Relaxed structures from a DFT study of Ga on Ti's site in TiO2 (P42/mnm)

They can include metastable forms and reference structures, such as a clean host or a free molecule. Learned potentials proposed many of the starting structures, and made any amorphous part.

A periodic cell (GaO52Ti25, charge -1), relaxed in DD-RSH-CAM:
78
Lattice="9.1927 0 -2.9531 0 4.5963 -8.8593 4.5963 9.1927 0" pbc="T T T"
O 8.292 5.497 -10.309
Ti 6.965 6.83 -10.345
O 10.087 8.301 -10.335
O 8.314 10.073 -10.337
Ti 11.519 11.505 -10.346
O 10.082 12.899 -10.332
Ga 0.002 4.595 -8.859
Ti 4.592 4.616 -8.857
O 1.425 6.019 -8.86
O 6 6.007 -8.852
O 10.603 6.005 -8.858
O 3.193 7.79 -8.86
O 7.781 7.786 -8.853
Ti 4.598 9.168 -8.888
Ti 9.178 9.224 -8.852
O 6 10.609 -8.858
O 10.598 10.601 -8.853
O 7.779 12.388 -8.859
O 12.382 12.383 -8.859
Ti 9.198 4.59 -8.839
O 0.903 3.693 -7.355
O 5.486 3.707 -7.385
O 3.707 5.488 -7.383
O 8.307 5.486 -7.383
Ti 2.283 6.889 -7.388
Ti 6.9 6.902 -7.387
O 5.488 8.304 -7.384
O 10.087 8.299 -7.378
O 3.707 10.085 -7.377
O 8.312 10.073 -7.378
O 12.903 10.082 -7.383
Ti 6.836 11.544 -7.388
Ti 11.467 11.499 -7.384
O 3.194 3.185 -5.9
O 7.782 3.192 -5.913
Ti 4.603 4.596 -5.889
Ti 9.202 4.588 -5.889
O 6.007 6.005 -5.906
O 10.602 6.002 -5.908
O 3.192 7.787 -5.903
O 7.786 7.783 -5.906
Ti 4.59 9.201 -5.923
Ti 9.194 9.191 -5.922
O 6.012 10.596 -5.899
O 10.6 10.604 -5.911
O 12.89 10.095 -4.456
Ti 6.958 2.242 -4.424
Ti 2.329 2.289 -4.429
O 0.891 3.707 -4.428
O 5.481 3.717 -4.434
O 10.086 3.704 -4.435
O 3.706 5.49 -4.433
O 8.305 5.484 -4.428
Ti 2.303 6.893 -4.43
Ti 6.895 6.886 -4.426
Ti 11.51 6.897 -4.424
O 5.487 8.303 -4.429
O 10.086 8.301 -4.428
O 8.307 10.082 -4.426
O 1.412 1.406 -2.952
O 6.015 1.401 -2.952
O 3.195 3.187 -2.958
O 7.793 3.179 -2.953
Ti 4.616 4.564 -2.959
O 6.013 6.003 -2.958
O 10.6 5.999 -2.951
O 3.191 7.783 -2.954
O 7.794 7.782 -2.96
O 12.368 7.769 -2.951
Ti 4.597 9.197 -2.972
Ti 9.2 9.172 -2.954
Ti 9.194 4.618 -2.922
O 3.711 0.89 -1.48
Ti 2.273 2.284 -1.466
O 5.479 3.716 -1.475
O 3.707 5.488 -1.477
Ti 6.83 6.955 -1.467
O 5.501 8.291 -1.503

A periodic cell (GaO52Ti25, net moment 1 μB), relaxed in DD-RSH-CAM:
78
Lattice="9.1927 0 -2.9531 0 4.5963 -8.8593 4.5963 9.1927 0" pbc="T T T"
O 8.284 5.509 -10.341
Ti 6.766 7.026 -10.347
O 10.091 8.304 -10.334
O 8.315 10.072 -10.335
Ti 11.505 11.53 -10.342
O 10.084 12.898 -10.333
Ti 4.564 4.615 -8.856
O 6.009 6.005 -8.87
O 10.576 5.995 -8.879
O 3.188 7.791 -8.863
O 7.786 7.778 -8.87
Ti 9.18 9.238 -8.852
O 5.999 10.608 -8.863
O 7.782 12.38 -8.862
O 12.393 12.409 -8.876
O 1.413 6.012 -8.85
Ti 4.547 9.218 -8.837
O 10.606 10.608 -8.849
Ti 9.301 4.493 -8.75
O 0.908 3.688 -7.354
O 5.493 3.707 -7.389
O 3.712 5.483 -7.384
O 8.32 5.472 -7.377
Ti 2.294 6.876 -7.391
Ti 6.932 6.863 -7.405
Ti 11.484 6.919 -7.383
O 5.482 8.305 -7.392
O 10.085 8.294 -7.384
O 3.708 10.085 -7.375
O 8.316 10.07 -7.38
O 12.91 10.087 -7.39
Ti 6.853 11.529 -7.389
Ti 11.479 11.482 -7.372
O 3.202 3.177 -5.903
O 7.785 3.192 -5.903
Ti 4.64 4.563 -5.905
O 6.016 5.999 -5.913
O 10.598 6.007 -5.901
O 3.187 7.776 -5.901
O 7.794 7.779 -5.913
Ti 4.623 9.171 -5.921
Ti 9.198 9.17 -5.925
O 6.018 10.588 -5.898
O 10.607 10.601 -5.914
Ti 9.174 4.622 -5.836
O 12.899 10.088 -4.46
Ti 2.377 2.24 -4.433
Ti 6.978 2.228 -4.42
O 0.912 3.688 -4.402
O 5.47 3.72 -4.424
O 10.084 3.701 -4.424
O 3.694 5.488 -4.44
O 8.305 5.486 -4.422
Ti 6.885 6.895 -4.432
Ti 11.505 6.903 -4.425
O 5.491 8.296 -4.436
O 10.092 8.307 -4.429
O 8.316 10.075 -4.429
O 1.419 1.4 -2.954
O 3.194 3.184 -2.952
Ti 4.554 4.619 -3.008
O 6.006 6 -2.967
O 3.184 7.785 -2.966
O 7.8 7.778 -2.967
Ti 4.595 9.214 -2.975
O 6.014 1.406 -2.941
O 7.788 3.18 -2.941
Ti 9.22 4.607 -2.904
O 10.604 6.006 -2.949
O 12.373 7.788 -2.937
Ti 9.203 9.157 -2.941
O 3.711 0.885 -1.479
Ti 2.269 2.293 -1.47
O 5.464 3.732 -1.477
O 3.698 5.501 -1.475
Ti 6.836 6.931 -1.481
O 5.513 8.274 -1.53
Ga 4.659 9.135 -0.04
